Relaxed structures: Ga4Al2P3Sb3

One point defect at a time was put into Ga4Al2P3Sb3: Al-on-Ga antisite (next to 3 P and 1 Sb); Sb vacancy (next to 2 Al and 2 Ga); Ga-on-Sb antisite (next to 1 Al and 3 Ga). The perfect cell has 24 atoms. Its lattice was held, and the atoms relaxed.

Ga4Al2P3Sb3 (Pm), relaxed in PBEsol+D4 (our DFT code):
{"group": "Pm", "cell": {"a": 7.046, "b": 4.06, "c": 9.98, "beta": 90.11}, "sites": [["Al", "1a", 0.4742, 0, 0.007], ["Al", "1b", 0.3319, 0.5, 0.6356], ["Ga", "1a", 0.1646, 0, 0.3331], ["Ga", "1a", 0.8375, 0, 0.6546], ["Ga", "1b", 0.0197, 0.5, 0.0141], ["Ga", "1b", 0.6688, 0.5, 0.3523], ["P", "1a", 0.1628, 0, 0.0939], ["P", "1a", 0.8371, 0, 0.419], ["P", "1b", 0.3299, 0.5, 0.402], ["Sb", "1a", 0.4967, 0, 0.7429], ["Sb", "1b", 0.0085, 0.5, 0.7528], ["Sb", "1b", 0.6684, 0.5, 0.0927]]}

Ga4Al2P3Sb3 (Pm), relaxed in SOGGA (VASP):
{"group": "Pm", "cell": {"a": 7.067, "b": 4.079, "c": 10.023, "beta": 90.08}, "sites": [["Al", "1a", 0.3316, 0, 0.6347], ["Al", "1b", 0.4739, 0.5, 0.0073], ["Ga", "1a", 0.0204, 0, 0.0143], ["Ga", "1a", 0.669, 0, 0.3528], ["Ga", "1b", 0.1646, 0.5, 0.3329], ["Ga", "1b", 0.8377, 0.5, 0.6544], ["P", "1a", 0.3297, 0, 0.4013], ["P", "1b", 0.1623, 0.5, 0.0941], ["P", "1b", 0.8371, 0.5, 0.4193], ["Sb", "1a", 0.008, 0, 0.753], ["Sb", "1a", 0.6689, 0, 0.0932], ["Sb", "1b", 0.4967, 0.5, 0.7427]]}

Ga4Al2P3Sb3 (Pm), relaxed in r2SCAN+SOC (our DFT code):
{"group": "Pm", "cell": {"a": 7.119, "b": 4.109, "c": 10.074, "beta": 90.11}, "sites": [["Al", "1a", 0.3319, 0, 0.6375], ["Al", "1b", 0.4757, 0.5, 0.0071], ["Ga", "1a", 0.0191, 0, 0.0136], ["Ga", "1a", 0.6685, 0, 0.3516], ["Ga", "1b", 0.1655, 0.5, 0.3328], ["Ga", "1b", 0.8368, 0.5, 0.6542], ["P", "1a", 0.33, 0, 0.4043], ["P", "1b", 0.1644, 0.5, 0.0932], ["P", "1b", 0.8369, 0.5, 0.4189], ["Sb", "1a", 0.0068, 0, 0.7516], ["Sb", "1a", 0.668, 0, 0.0924], ["Sb", "1b", 0.4963, 0.5, 0.7428]]}

A neutral Al-on-Ga antisite (next to 3 P and 1 Sb) in Ga4Al2P3Sb3 (Pm), 24-atom cell, relaxed in r2SCAN (our DFT code):
24
Lattice="0 -8.2162 0 7.116 -4.1081 -0.0036 -0.0051 4.1081 10.0733" pbc="T T T"
Sb 7.065 -8.216 2.494
Sb 7.069 -4.108 2.501
Sb 3.585 -6.161 2.593
Sb 3.585 -2.055 2.593
Ga 1.158 -6.158 3.475
Ga 1.158 -2.058 3.475
Al 4.754 -8.216 3.644
Al 4.753 -4.108 3.647
P 1.157 -6.162 5.852
P 1.157 -2.055 5.852
P 4.765 -8.216 5.997
P 4.764 -4.108 5.998
Ga 2.353 -4.108 6.542
Al 2.358 0 6.508
Ga 5.935 -6.162 6.724
Ga 5.935 -2.055 6.724
P 5.941 -6.163 9.135
P 5.941 -2.054 9.135
Sb 2.358 0 9.13
Sb 2.359 -4.108 9.15
Ga 6.978 -4.108 9.933
Ga 6.974 0 9.937
Al 3.723 -6.168 10.005
Al 3.723 -2.048 10.005

A neutral Al-on-Ga antisite (next to 3 P and 1 Sb) in Ga4Al2P3Sb3 (Pm), 24-atom cell, relaxed in PBEsol (VASP):
24
Lattice="0 -8.1874 0 7.0988 -4.0937 -0.0003 -0.0004 4.0937 10.0518" pbc="T T T"
Sb 7.043 -8.187 2.481
Sb 7.045 -4.094 2.491
Sb 3.574 -6.14 2.59
Sb 3.574 -2.047 2.59
Ga 1.153 -6.137 3.471
Ga 1.153 -2.051 3.471
Al 4.747 -8.187 3.661
Al 4.744 -4.094 3.665
P 1.154 -6.137 5.838
P 1.154 -2.05 5.838
P 4.763 -8.187 6.008
P 4.755 -4.094 6.01
Ga 2.348 -4.094 6.517
Al 2.355 0 6.479
Ga 5.929 -6.138 6.71
Ga 5.929 -2.05 6.71
P 5.939 -6.141 9.112
Sb 2.354 -4.094 9.125
P 5.939 -2.046 9.112
Sb 2.353 0 9.105
Ga 6.961 -4.094 9.908
Ga 6.958 0 9.913
Al 3.728 -6.146 9.982
Al 3.728 -2.042 9.982

A neutral Al-on-Ga antisite (next to 3 P and 1 Sb) in Ga4Al2P3Sb3 (Pm), 24-atom cell, relaxed in PBEsol+D4 (our DFT code):
24
Lattice="0 -8.12 0 7.0457 -4.06 -0.007 -0.0098 4.06 9.9801" pbc="T T T"
Sb 6.98 -8.12 2.451
Sb 6.984 -4.06 2.464
Sb 3.543 -6.088 2.566
Sb 3.543 -2.032 2.566
Ga 1.138 -6.085 3.446
Ga 1.138 -2.035 3.446
Al 4.705 -8.12 3.631
Al 4.705 -4.06 3.638
P 1.14 -6.085 5.799
P 1.14 -2.035 5.799
P 4.723 -8.12 5.965
P 4.716 -4.06 5.969
Al 2.332 0 6.43
Ga 2.328 -4.06 6.468
Ga 5.881 -6.088 6.655
Ga 5.881 -2.032 6.655
P 5.888 -6.091 9.04
P 5.888 -2.029 9.04
Sb 2.328 0 9.036
Sb 2.329 -4.06 9.06
Ga 6.902 -4.06 9.827
Ga 6.898 0 9.836
Al 3.692 -6.096 9.909
Al 3.692 -2.024 9.909

A neutral Al-on-Ga antisite (next to 3 P and 1 Sb) in Ga4Al2P3Sb3 (Pm), 24-atom cell, relaxed in SOGGA (VASP):
24
Lattice="0 -8.1583 0 7.0668 -4.0792 -0.0048 -0.0068 4.0792 10.0232" pbc="T T T"
Sb 7.003 -8.158 2.461
Sb 7.009 -4.079 2.475
Sb 3.553 -6.116 2.581
Sb 3.553 -2.042 2.581
Ga 1.14 -6.112 3.461
Ga 1.14 -2.046 3.461
Al 4.72 -8.158 3.656
Al 4.722 -4.079 3.663
P 1.143 -6.112 5.819
P 1.143 -2.047 5.819
P 4.742 -8.158 5.998
P 4.732 -4.079 6.003
Ga 2.335 -4.079 6.493
Al 2.339 0 6.451
Ga 5.9 -6.116 6.688
Ga 5.9 -2.042 6.688
P 5.913 -6.12 9.08
Sb 2.336 -4.079 9.096
P 5.913 -2.038 9.08
Sb 2.335 0 9.073
Ga 6.922 -4.079 9.871
Ga 6.918 0 9.88
Al 3.71 -6.124 9.951
Al 3.71 -2.034 9.951

A neutral Al-on-Ga antisite (next to 3 P and 1 Sb) in Ga4Al2P3Sb3 (Pm), 24-atom cell, relaxed in r2SCAN+SOC (our DFT code):
24
Lattice="0 -8.2177 0 7.1192 -4.1088 -0.007 -0.0099 4.1088 10.074" pbc="T T T"
Sb 7.069 -8.218 2.49
Sb 7.071 -4.109 2.498
Sb 3.585 -6.163 2.592
Sb 3.585 -2.055 2.592
Ga 1.158 -6.16 3.476
Ga 1.158 -2.058 3.476
Al 4.757 -8.218 3.642
Al 4.754 -4.109 3.644
P 1.154 -6.163 5.853
P 1.154 -2.055 5.853
P 4.764 -8.218 5.995
P 4.763 -4.109 5.995
Ga 2.351 -4.109 6.541
Al 2.356 0 6.508
Ga 5.934 -6.162 6.722
Ga 5.934 -2.055 6.722
P 5.938 -6.164 9.133
Sb 2.355 -4.109 9.15
P 5.938 -2.054 9.133
Sb 2.355 0 9.13
Ga 6.977 -4.109 9.93
Ga 6.972 0 9.934
Al 3.719 -6.169 10.004
Al 3.719 -2.049 10.004

A neutral Sb vacancy (next to 2 Al and 2 Ga) in Ga4Al2P3Sb3 (Pm), 24-atom cell, relaxed in r2SCAN (our DFT code):
23
Lattice="0 -8.2162 0 7.116 -4.1081 -0.0036 -0.0051 4.1081 10.0733" pbc="T T T"
Sb 7.089 -8.216 2.445
Sb 3.559 -6.122 2.516
Sb 7.079 -4.108 2.502
Sb 3.559 -2.094 2.516
Ga 1.163 -6.159 3.547
Ga 1.163 -2.057 3.547
Al 4.725 -8.216 3.597
Al 4.757 -4.108 3.667
P 1.153 -6.166 5.935
P 1.153 -2.05 5.935
P 4.695 -8.216 5.993
P 4.755 -4.108 6.011
Ga 2.334 -4.108 6.557
Ga 5.918 -6.204 6.712
Ga 5.918 -2.013 6.712
Ga 2.321 0 6.879
P 5.94 -6.196 9.116
P 5.94 -2.02 9.116
Sb 2.403 -4.108 9.164
Ga 0.055 0 9.75
Al 3.703 -1.857 9.894
Ga 6.99 0 9.906
Al 3.703 1.857 9.894

A neutral Sb vacancy (next to 2 Al and 2 Ga) in Ga4Al2P3Sb3 (Pm), 24-atom cell, relaxed in PBEsol (VASP):
23
Lattice="0 -8.1874 0 7.0988 -4.0937 -0.0003 -0.0004 4.0937 10.0518" pbc="T T T"
Sb 7.081 -8.187 2.462
Sb 3.548 -6.089 2.464
Sb 7.058 -4.094 2.488
Sb 3.548 -2.099 2.464
Al 4.694 -8.187 3.583
Ga 1.174 -6.151 3.561
Ga 1.174 -2.036 3.561
Al 4.736 -4.094 3.681
P 1.172 -6.152 5.946
P 1.172 -2.036 5.946
P 4.703 -8.187 5.987
P 4.753 -4.094 6.024
Ga 2.339 -4.094 6.577
Ga 5.922 -6.176 6.715
Ga 5.922 -2.011 6.715
Ga 2.356 0 6.879
P 5.915 -6.177 9.112
P 5.915 -2.01 9.112
Sb 2.437 -4.094 9.179
Ga 0.038 0 9.745
Al 3.637 -1.704 9.794
Al 3.637 1.704 9.794
Ga 6.995 -8.187 9.861

A neutral Sb vacancy (next to 2 Al and 2 Ga) in Ga4Al2P3Sb3 (Pm), 24-atom cell, relaxed in PBEsol+D4 (our DFT code):
23
Lattice="0 -8.12 0 7.0457 -4.06 -0.007 -0.0098 4.06 9.9801" pbc="T T T"
Sb 7.026 -8.12 2.442
Sb 3.515 -6.034 2.419
Sb 3.515 -2.086 2.419
Sb 6.997 -4.06 2.463
Al 4.645 -8.12 3.539
Ga 1.168 -6.107 3.543
Ga 1.168 -2.013 3.543
Al 4.69 -4.06 3.649
P 4.656 -8.12 5.937
P 1.164 -6.108 5.918
P 1.164 -2.012 5.918
P 4.712 -4.06 5.979
Ga 2.318 -4.06 6.539
Ga 5.873 -6.125 6.66
Ga 5.873 -1.995 6.66
Ga 2.336 0 6.866
P 5.862 -6.125 9.045
P 5.862 -1.995 9.045
Sb 2.43 -4.06 9.126
Al 3.583 -1.644 9.695
Ga 0.03 0 9.678
Al 3.583 1.644 9.695
Ga 6.948 -8.12 9.781

A neutral Sb vacancy (next to 2 Al and 2 Ga) in Ga4Al2P3Sb3 (Pm), 24-atom cell, relaxed in SOGGA (VASP):
23
Lattice="0 -8.1583 0 7.0668 -4.0792 -0.0048 -0.0068 4.0792 10.0232" pbc="T T T"
Sb 3.526 -6.062 2.436
Sb 3.526 -2.097 2.436
Sb 7.049 -8.158 2.453
Sb 7.021 -4.079 2.474
Al 4.661 -8.158 3.564
Ga 1.169 -6.134 3.558
Ga 1.169 -2.024 3.558
Al 4.707 -4.079 3.676
P 1.167 -6.132 5.938
P 1.167 -2.027 5.938
P 4.676 -8.158 5.969
P 4.73 -4.079 6.015
Ga 2.328 -4.079 6.567
Ga 5.893 -6.154 6.694
Ga 5.893 -2.004 6.694
Ga 2.342 0 6.865
P 5.885 -6.157 9.084
P 5.885 -2.001 9.084
Sb 2.442 -4.079 9.164
Al 3.603 -1.647 9.74
Ga 0.017 0 9.721
Al 3.603 1.647 9.74
Ga 6.971 -8.158 9.824

A neutral Sb vacancy (next to 2 Al and 2 Ga) in Ga4Al2P3Sb3 (Pm), 24-atom cell, relaxed in r2SCAN+SOC (our DFT code):
23
Lattice="0 -8.2177 0 7.1192 -4.1088 -0.007 -0.0099 4.1088 10.074" pbc="T T T"
Sb 7.094 -8.218 2.44
Sb 3.561 -6.125 2.524
Sb 7.081 -4.109 2.502
Sb 3.561 -2.092 2.524
Ga 1.158 -6.16 3.54
Ga 1.158 -2.058 3.54
Al 4.726 -8.218 3.593
Al 4.756 -4.109 3.662
P 1.147 -6.162 5.93
P 1.147 -2.055 5.93
P 4.692 -8.218 5.991
P 4.754 -4.109 6.007
Ga 2.333 -4.109 6.557
Ga 5.914 -6.204 6.71
Ga 5.914 -2.013 6.71
Ga 2.306 0 6.856
P 5.943 -6.198 9.114
P 5.943 -2.019 9.114
Sb 2.401 -4.109 9.164
Ga 0.049 0 9.75
Al 3.71 -1.868 9.908
Ga 6.993 0 9.909
Al 3.71 1.868 9.908

A neutral Ga-on-Sb antisite (next to 1 Al and 3 Ga) in Ga4Al2P3Sb3 (Pm), 24-atom cell, relaxed in r2SCAN (our DFT code):
24
Lattice="0 -8.2162 0 7.116 -4.1081 -0.0036 -0.0051 4.1081 10.0733" pbc="T T T"
Ga 7.058 -8.216 2.379
Sb 7.107 -4.108 2.496
Sb 3.586 -6.167 2.581
Sb 3.586 -2.049 2.581
Ga 1.085 -6.028 3.498
Ga 1.085 -2.189 3.498
Al 4.775 -4.108 3.644
Al 4.85 -8.216 3.654
P 1.164 -6.158 5.858
P 1.164 -2.058 5.858
P 4.774 -8.216 5.99
P 4.775 -4.108 5.994
Ga 2.359 0 6.537
Ga 2.365 -4.108 6.554
Ga 5.94 -6.166 6.73
Ga 5.94 -2.051 6.73
P 5.947 -6.16 9.125
P 5.947 -2.056 9.125
Sb 2.367 -4.108 9.161
Sb 2.315 0 9.15
Ga 6.964 0 9.916
Al 3.731 -6.185 9.979
Ga 6.931 -4.108 10.033
Al 3.731 -2.032 9.979

A neutral Ga-on-Sb antisite (next to 1 Al and 3 Ga) in Ga4Al2P3Sb3 (Pm), 24-atom cell, relaxed in PBEsol (VASP):
24
Lattice="0 -8.1874 0 7.0988 -4.0937 -0.0003 -0.0004 4.0937 10.0518" pbc="T T T"
Ga 7.04 -8.187 2.359
Sb 7.095 -4.094 2.491
Sb 3.57 -6.153 2.583
Sb 3.57 -2.035 2.583
Ga 1.071 -5.993 3.491
Ga 1.071 -2.194 3.491
Al 4.764 -4.094 3.648
Al 4.865 -8.187 3.658
P 1.163 -6.136 5.845
P 1.163 -2.052 5.845
P 4.766 -8.187 5.993
P 4.767 -4.094 5.998
Ga 2.362 -4.094 6.539
Ga 2.356 0 6.515
Ga 5.932 -6.145 6.716
Ga 5.932 -2.042 6.716
P 5.945 -6.139 9.103
Sb 2.364 -4.094 9.144
P 5.945 -2.049 9.103
Sb 2.306 0 9.127
Ga 6.949 0 9.899
Al 3.735 -6.166 9.963
Ga 6.909 -4.094 10.002
Al 3.735 -2.021 9.963

A neutral Ga-on-Sb antisite (next to 1 Al and 3 Ga) in Ga4Al2P3Sb3 (Pm), 24-atom cell, relaxed in PBEsol+D4 (our DFT code):
24
Lattice="0 -8.12 0 7.0457 -4.06 -0.007 -0.0098 4.06 9.9801" pbc="T T T"
Ga 6.984 -8.12 2.324
Sb 7.039 -4.06 2.467
Sb 3.538 -6.105 2.562
Sb 3.538 -2.015 2.562
Ga 1.056 -5.938 3.465
Ga 1.056 -2.182 3.465
Al 4.834 -8.12 3.626
Al 4.724 -4.06 3.617
P 1.148 -6.085 5.806
P 1.148 -2.035 5.806
P 4.725 -8.12 5.949
P 4.726 -4.06 5.955
Ga 2.339 -4.06 6.491
Ga 2.334 0 6.463
Ga 5.883 -6.095 6.66
Ga 5.883 -2.025 6.66
P 5.893 -6.09 9.031
P 5.893 -2.03 9.031
Sb 2.341 -4.06 9.08
Sb 2.278 0 9.059
Ga 6.891 0 9.823
Al 3.698 -6.117 9.894
Ga 6.846 -4.06 9.915
Al 3.698 -2.003 9.894

A neutral Ga-on-Sb antisite (next to 1 Al and 3 Ga) in Ga4Al2P3Sb3 (Pm), 24-atom cell, relaxed in SOGGA (VASP):
24
Lattice="0 -8.1583 0 7.0668 -4.0792 -0.0048 -0.0068 4.0792 10.0232" pbc="T T T"
Ga 7.009 -8.158 2.331
Sb 7.061 -4.079 2.478
Sb 3.546 -6.136 2.578
Sb 3.546 -2.022 2.578
Ga 1.053 -5.967 3.484
Ga 1.053 -2.192 3.484
Al 4.737 -4.079 3.64
Al 4.858 -8.158 3.651
P 1.153 -6.114 5.83
P 1.153 -2.045 5.83
P 4.741 -8.158 5.982
P 4.743 -4.079 5.986
Ga 2.347 -4.079 6.516
Ga 2.341 0 6.487
Ga 5.902 -6.123 6.692
Ga 5.902 -2.035 6.692
P 5.918 -6.118 9.069
Sb 2.349 -4.079 9.115
P 5.918 -2.04 9.069
Sb 2.289 0 9.093
Al 3.718 -6.146 9.937
Al 3.718 -2.013 9.937
Ga 6.911 0 9.866
Ga 6.87 -4.079 9.957

A neutral Ga-on-Sb antisite (next to 1 Al and 3 Ga) in Ga4Al2P3Sb3 (Pm), 24-atom cell, relaxed in r2SCAN+SOC (our DFT code):
24
Lattice="0 -8.2177 0 7.1192 -4.1088 -0.007 -0.0099 4.1088 10.074" pbc="T T T"
Ga 7.058 -8.218 2.377
Sb 7.108 -4.109 2.493
Sb 3.585 -6.168 2.58
Sb 3.585 -2.05 2.58
Ga 1.083 -6.028 3.498
Ga 1.083 -2.19 3.498
Al 4.775 -4.109 3.641
Al 4.85 -8.218 3.651
P 1.161 -6.159 5.858
P 1.161 -2.058 5.858
P 4.773 -8.218 5.988
P 4.774 -4.109 5.992
Ga 2.358 0 6.536
Ga 2.363 -4.109 6.553
Ga 5.94 -6.167 6.727
Ga 5.94 -2.051 6.727
P 5.946 -6.161 9.122
P 5.946 -2.057 9.122
Sb 2.313 0 9.15
Sb 2.364 -4.109 9.16
Ga 6.963 0 9.913
Al 3.73 -6.186 9.978
Ga 6.931 -4.109 10.032
Al 3.73 -2.032 9.978
